Relaxed structures: Ba3Y4O9

Biaxial strain was applied to Ba3Y4O9 in the (10-10) plane. Positive strain is tensile. The atoms and the rest of the lattice relaxed, so that the only stress is the imposed one.

Ba3Y4O9 (R3), relaxed in PBEsol (VASP):
{"group": "R3", "cell": {"a": 6.047, "c": 25.279}, "sites": [["Ba", "3a", 0, 0, 0.1657], ["Ba", "3a", 0, 0, 0.5772], ["Ba", "3a", 0, 0, 0.9992], ["O", "9b", 0.0157, 0.5779, 0.0275], ["O", "9b", 0.1002, 0.3348, 0.916], ["O", "9b", 0.111, 0.7654, 0.4732], ["Y", "3a", 0, 0, 0.3011], ["Y", "3a", 0, 0, 0.426], ["Y", "3a", 0, 0, 0.7391], ["Y", "3a", 0, 0, 0.8647]]}

Ba3Y4O9 (R3), -2% biaxial strain in the (10-10) plane, relaxed in PBEsol (VASP):
16
Lattice="-5.9256 0 0 -2.9628 -0.0105 -5.322 2.9628 -8.2542 1.7574" pbc="T T T"
O -7.173 -2.104 -4.811
O -4.211 -2.074 -4.067
O -2.583 -4.81 -3.628
O -2.582 -7.621 -3.492
Ba -5.904 -4.181 -3.546
Y -5.926 -0.822 -3.546
Y -2.965 -5.957 -1.795
O -6.309 -2.084 -1.778
Ba -2.981 -2.088 -1.778
O -4.609 -7.612 -1.311
O -4.711 -4.81 -1.211
O -1.749 -7.611 -0.587
O -1.646 -4.809 -0.49
Y -0.002 -6.465 -0.004
Y 0 -3.345 -0.01
Ba -2.941 -8.241 1.747

Ba3Y4O9 (R3), -1% biaxial strain in the (10-10) plane, relaxed in PBEsol (VASP):
16
Lattice="-5.986 0 0.0002 -2.9928 -0.0048 -5.2785 2.9929 -8.3404 1.7518" pbc="T T T"
O -7.262 -2.113 -4.761
O -4.275 -2.099 -4.038
O -2.616 -4.849 -3.59
Ba -5.975 -4.209 -3.518
Y -5.986 -0.818 -3.518
O -2.591 -7.676 -3.449
Y -2.994 -6.019 -1.769
Ba -3.002 -2.166 -1.762
O -6.38 -2.106 -1.767
O -4.642 -7.674 -1.293
O -4.745 -4.852 -1.185
O -1.771 -7.673 -0.567
O -1.644 -4.851 -0.502
Y -0.001 -6.53 -0.001
Y 0 -3.382 -0.005
Ba -5.975 -0.004 -0.006

Ba3Y4O9 (R3), +1% biaxial strain in the (10-10) plane, relaxed in PBEsol (VASP):
16
Lattice="-6.107 0 0 -3.0535 0.0034 -5.1964 3.0535 -8.5117 1.7376" pbc="T T T"
O -7.432 -2.139 -4.667
O -4.401 -2.15 -3.98
O -2.692 -4.928 -3.522
Ba -6.116 -4.268 -3.465
Y -6.108 -0.815 -3.467
O -2.606 -7.785 -3.371
Y -3.052 -6.148 -1.723
Ba -3.044 -2.373 -1.729
O -6.524 -2.146 -1.744
O -4.711 -7.788 -1.274
O -4.806 -4.925 -1.138
O -1.821 -7.788 -0.526
O -1.64 -4.925 -0.539
Y 0.001 -6.657 0
Y 0 -3.454 0.003
Ba -0.011 -0.039 0.006

Ba3Y4O9 (R3), +2% biaxial strain in the (10-10) plane, relaxed in PBEsol (VASP):
16
Lattice="-6.1674 0 -0.0001 -3.0838 0.0056 -5.1584 3.0837 -8.5968 1.7287" pbc="T T T"
Ba -3.106 -0.049 -5.145
O -7.515 -2.156 -4.626
O -4.462 -2.176 -3.955
O -2.732 -4.973 -3.493
Ba -6.183 -4.297 -3.442
Y -6.171 -0.817 -3.445
O -2.618 -7.844 -3.337
Y -3.079 -6.213 -1.701
Ba -3.064 -2.459 -1.713
O -6.595 -2.166 -1.734
O -4.747 -7.849 -1.266
O -4.838 -4.964 -1.117
O -1.639 -4.965 -0.556
O -1.844 -7.847 -0.509
Y 0.003 -6.72 0
Y 0 -3.49 0.004

Ba3Y4O9 (R3), +2% biaxial strain in the (10-10) plane, other dimensions held, relaxed in PBEsol (VASP):
16
Lattice="-6.1674 0 0 -3.0837 0 -5.2364 3.0837 -8.5949 1.7455" pbc="T T T"
O -7.505 -2.166 -4.696
O -4.452 -2.176 -4.016
O -2.75 -4.973 -3.552
Ba -6.175 -4.291 -3.494
Y -6.169 -0.82 -3.495
O -2.628 -7.848 -3.394
O -6.583 -2.169 -1.762
Y -3.082 -6.209 -1.739
Ba -3.072 -2.465 -1.743
O -4.753 -7.85 -1.296
O -4.837 -4.964 -1.126
O -1.643 -4.964 -0.574
O -1.847 -7.848 -0.535
Y 0.002 -6.73 -0.004
Y 0 -3.493 0
Ba -0.012 -0.062 0.007
